Relaxed structures: Li2S

One point defect at a time was put into Li2S: Li vacancy; S vacancy. The perfect cell has 48 atoms. Its lattice was held, and the atoms relaxed.

A neutral Li vacancy in Li2S (Fm-3m), 48-atom cell, relaxed in r2SCAN (VASP):
{"group": "I-43m", "cell": {"a": 11.366}, "sites": [["Li", "6b", 0, 0, 0.5], ["Li", "8c", 0.246, 0.246, 0.246], ["Li", "12d", 0, 0.25, 0.5], ["Li", "12e", 0, 0, 0.2344], ["Li", "24g", 0.0035, 0.2505, 0.7495], ["S", "8c", 0.1312, 0.1312, 0.8688], ["S", "24g", 0.1233, 0.1233, 0.3734]]}

A neutral S vacancy in Li2S (Fm-3m), 48-atom cell, relaxed in r2SCAN (VASP):
{"group": "Im-3m", "cell": {"a": 11.366}, "sites": [["Li", "16f", 0.1244, 0.1244, 0.1244], ["Li", "48k", 0.1254, 0.3744, 0.3744], ["S", "6b", 0, 0, 0.5], ["S", "24h", 0, 0.2492, 0.2492]]}
